Relaxed structures: MoPd2

Films of MoPd2 were cut with (0001), (11-20) or (10-11) faces. Each has the bulk's composition, and bare surfaces. The in-plane lattice was held at the bulk's, and all atoms relaxed.

MoPd2 (R-3m), relaxed in r2SCAN (VASP):
{"group": "R-3m", "cell": {"a": 2.775, "c": 20.39}, "sites": [["Mo", "3a", 0, 0, 0], ["Pd", "6c", 0, 0, 0.2243]]}

MoPd2 (R-3m), relaxed in PBEsol (VASP):
{"group": "R-3m", "cell": {"a": 2.755, "c": 20.176}, "sites": [["Mo", "3a", 0, 0, 0], ["Pd", "6c", 0, 0, 0.224]]}

The (0001) surface of MoPd2 (R-3m), 13.4 Å film, relaxed in r2SCAN (VASP):
6
Lattice="2.7753 0 0 -1.3877 2.4035 0 0 0 24.1162" pbc="T T F"
Pd 0 0 6.466
Mo 0 1.602 8.656
Pd 1.388 0.801 10.882
Pd 0 1.602 13.234
Mo 1.388 0.801 15.461
Pd 0 0 17.651

The (0001) surface of MoPd2 (R-3m), 13.4 Å film, relaxed in PBEsol (VASP):
6
Lattice="2.7546 0 0 -1.3773 2.3856 0 0 0 24.1162" pbc="T T F"
Pd 0 0 6.523
Mo 0 1.59 8.693
Pd 1.377 0.795 10.901
Pd 0 1.59 13.215
Mo 1.377 0.795 15.423
Pd 0 0 17.594

The (11-20) surface of MoPd2 (R-3m), 11.0 Å film, relaxed in r2SCAN (VASP):
24
Lattice="6.983 0.0088 0 -1.1089 4.6773 0 0 0 22.6492" pbc="T T F"
Pd 1.891 1.334 6.477
Pd 3.983 3.352 6.477
Mo -0.554 2.339 6.875
Pd 4.405 1.022 7.785
Pd 1.469 3.664 7.785
Mo 0 0 7.858
Pd 2.022 1.305 9.225
Pd 3.852 3.381 9.225
Mo -0.554 2.339 9.279
Mo 0 0 10.407
Pd 4.485 1.044 10.657
Pd 1.389 3.642 10.657
Pd 1.944 1.303 11.992
Pd 3.93 3.383 11.992
Mo -0.554 2.339 12.242
Mo 0 0 13.371
Pd 4.406 1.042 13.425
Pd 1.468 3.644 13.425
Mo -0.554 2.339 14.791
Pd 2.023 1.325 14.865
Pd 3.851 3.361 14.865
Mo 0 0 15.774
Pd 4.537 1.014 16.172
Pd 1.337 3.673 16.172

The (11-20) surface of MoPd2 (R-3m), 11.0 Å film, relaxed in PBEsol (VASP):
24
Lattice="6.9108 0.004 0 -1.1007 4.6425 0 0 0 22.6492" pbc="T T F"
Pd 1.887 1.317 6.531
Pd 3.923 3.33 6.531
Mo -0.55 2.321 6.881
Pd 4.361 1.017 7.829
Pd 1.449 3.629 7.829
Mo 0 0 7.876
Pd 1.993 1.292 9.249
Pd 3.817 3.355 9.249
Mo -0.55 2.321 9.3
Mo 0 0 10.469
Pd 4.42 1.031 10.659
Pd 1.39 3.616 10.659
Pd 1.941 1.294 11.99
Pd 3.87 3.352 11.99
Mo -0.55 2.321 12.181
Mo 0 0 13.349
Pd 4.367 1.033 13.4
Pd 1.443 3.613 13.4
Pd 2 1.308 14.82
Mo -0.55 2.321 14.773
Pd 3.81 3.339 14.82
Mo 0 0 15.768
Pd 4.474 1.008 16.118
Pd 1.336 3.638 16.118

The (10-11) surface of MoPd2 (R-3m), 11.9 Å film, relaxed in r2SCAN (VASP):
15
Lattice="6.983 0.0076 0 -0.5545 2.7194 0 0 0 23.5462" pbc="T T F"
Pd 1.861 0.379 6.493
Mo 6.425 1.31 7.251
Pd 3.892 2.21 7.423
Pd 1.455 1.713 8.876
Mo 5.868 2.613 9.389
Pd 3.89 0.793 9.889
Pd 1.416 0.289 11.27
Mo 5.869 1.197 11.773
Pd 3.34 2.097 12.277
Pd 0.866 1.593 13.657
Mo 5.317 2.5 14.157
Pd 3.301 0.673 14.671
Pd 0.864 0.176 16.123
Mo 5.314 1.083 16.295
Pd 2.895 2.006 17.053

The (10-11) surface of MoPd2 (R-3m), 11.9 Å film, relaxed in PBEsol (VASP):
15
Lattice="6.9108 0.0034 0 -0.5503 2.6991 0 0 0 23.5462" pbc="T T F"
Pd 1.909 0.389 6.533
Mo 6.399 1.305 7.215
Pd 3.881 2.197 7.468
Pd 1.445 1.7 8.883
Mo 5.808 2.59 9.403
Pd 3.848 0.785 9.908
Pd 1.409 0.287 11.262
Mo 5.808 1.184 11.773
Pd 3.296 2.078 12.284
Pd 0.857 1.58 13.639
Mo 5.258 2.478 14.143
Pd 3.26 0.665 14.663
Pd 0.825 0.168 16.078
Mo 5.217 1.064 16.331
Pd 2.797 1.976 17.014
